Relaxed structures: Au2Cu

The outermost plane of Au on both faces of a (001) film of Au2Cu was replaced by Zn, Pd or Ag. The film has 6 atoms in its cell. They relaxed, at the in-plane lattice that an earlier step gave it.

A (001) film of Au2Cu, about 11 Å thick, relaxed in PBEsol (our DFT code):
6
Lattice="2.8192 0 0 0 2.8192 0 0 0 21.8953" pbc="T T F"
Au 0 0 6.332
Cu 1.41 1.41 8.073
Au 0 0 9.861
Au 1.41 1.41 12.034
Cu 0 0 13.823
Au 1.41 1.41 15.563

A (001) film of Au2Cu, about 11 Å thick, relaxed in LDA (GPAW):
6
Lattice="2.8192 0 0 0 2.8192 0 0 0 21.8953" pbc="T T F"
Au 0 0 6.393
Cu 1.41 1.41 8.106
Au 0 0 9.868
Au 1.41 1.41 12.027
Cu 0 0 13.79
Au 1.41 1.41 15.502

A (001) film of Au2Cu, about 11 Å thick, relaxed in r2SCAN (our DFT code):
6
Lattice="2.8192 0 0 0 2.8192 0 0 0 21.8953" pbc="T T F"
Au 0 0 6.229
Cu 1.41 1.41 8.002
Au 0 0 9.822
Au 1.41 1.41 12.073
Cu 0 0 13.894
Au 1.41 1.41 15.666

A (001) film of Au2Cu, about 11 Å thick, with Zn for the outermost Au, relaxed in PBEsol (our DFT code):
6
Lattice="2.8192 0 0 0 2.8192 0 0 0 22.2313" pbc="T T F"
Zn 0 0 6.778
Cu 1.41 1.41 8.249
Au 0 0 10.034
Au 1.41 1.41 12.198
Cu 0 0 13.982
Zn 1.41 1.41 15.453

A (001) film of Au2Cu, about 11 Å thick, with Zn for the outermost Au, relaxed in LDA (GPAW):
6
Lattice="2.8192 0 0 0 2.8192 0 0 0 22.2313" pbc="T T F"
Zn 0 0 6.878
Cu 1.41 1.41 8.273
Au 0 0 10.039
Au 1.41 1.41 12.193
Cu 0 0 13.958
Zn 1.41 1.41 15.353

A (001) film of Au2Cu, about 11 Å thick, with Zn for the outermost Au, relaxed in r2SCAN (our DFT code):
6
Lattice="2.8192 0 0 0 2.8192 0 0 0 22.2313" pbc="T T F"
Zn 0 0 6.717
Cu 1.41 1.41 8.189
Au 0 0 10.002
Au 1.41 1.41 12.229
Cu 0 0 14.042
Zn 1.41 1.41 15.514

A (001) film of Au2Cu, about 11 Å thick, with Zn for the outermost Au, relaxed in OFR2 (VASP):
6
Lattice="2.8192 0 0 0 2.8192 0 0 0 22.2313" pbc="T T F"
Zn 0 0 6.78
Cu 1.41 1.41 8.237
Au 0 0 10.027
Au 1.41 1.41 12.204
Cu 0 0 13.994
Zn 1.41 1.41 15.452

A (001) film of Au2Cu, about 11 Å thick, with Pd for the outermost Au, relaxed in PBEsol (our DFT code):
6
Lattice="2.8192 0 0 0 2.8192 0 0 0 22.2313" pbc="T T F"
Pd 0 0 6.678
Cu 1.41 1.41 8.285
Au 0 0 10.046
Au 1.41 1.41 12.185
Cu 0 0 13.946
Pd 1.41 1.41 15.554

A (001) film of Au2Cu, about 11 Å thick, with Pd for the outermost Au, relaxed in LDA (GPAW):
6
Lattice="2.8192 0 0 0 2.8192 0 0 0 22.2313" pbc="T T F"
Pd 0 0 6.765
Cu 1.41 1.41 8.32
Au 0 0 10.052
Au 1.41 1.41 12.179
Cu 0 0 13.912
Pd 1.41 1.41 15.467

A (001) film of Au2Cu, about 11 Å thick, with Pd for the outermost Au, relaxed in r2SCAN (our DFT code):
6
Lattice="2.8192 0 0 0 2.8192 0 0 0 22.2313" pbc="T T F"
Pd 0 0 6.58
Cu 1.41 1.41 8.216
Au 0 0 10.011
Au 1.41 1.41 12.22
Cu 0 0 14.015
Pd 1.41 1.41 15.651

A (001) film of Au2Cu, about 11 Å thick, with Ag for the outermost Au, relaxed in PBEsol (our DFT code):
6
Lattice="2.8192 0 0 0 2.8192 0 0 0 22.2313" pbc="T T F"
Ag 0 0 6.489
Cu 1.41 1.41 8.243
Au 0 0 10.023
Au 1.41 1.41 12.209
Cu 0 0 13.988
Ag 1.41 1.41 15.742

A (001) film of Au2Cu, about 11 Å thick, with Ag for the outermost Au, relaxed in LDA (GPAW):
6
Lattice="2.8192 0 0 0 2.8192 0 0 0 22.2313" pbc="T T F"
Ag 0 0 6.585
Cu 1.41 1.41 8.274
Au 0 0 10.029
Au 1.41 1.41 12.202
Cu 0 0 13.957
Ag 1.41 1.41 15.647

A (001) film of Au2Cu, about 11 Å thick, with Ag for the outermost Au, relaxed in r2SCAN (our DFT code):
6
Lattice="2.8192 0 0 0 2.8192 0 0 0 22.2313" pbc="T T F"
Ag 0 0 6.394
Cu 1.41 1.41 8.185
Au 0 0 9.988
Au 1.41 1.41 12.244
Cu 0 0 14.046
Ag 1.41 1.41 15.837

A (001) film of Au2Cu, about 11 Å thick, with Ag for the outermost Au, relaxed in OFR2 (VASP):
6
Lattice="2.8192 0 0 0 2.8192 0 0 0 22.2313" pbc="T T F"
Ag 0 0 6.47
Cu 1.41 1.41 8.227
Au 0 0 10.009
Au 1.41 1.41 12.222
Cu 0 0 14.004
Ag 1.41 1.41 15.762
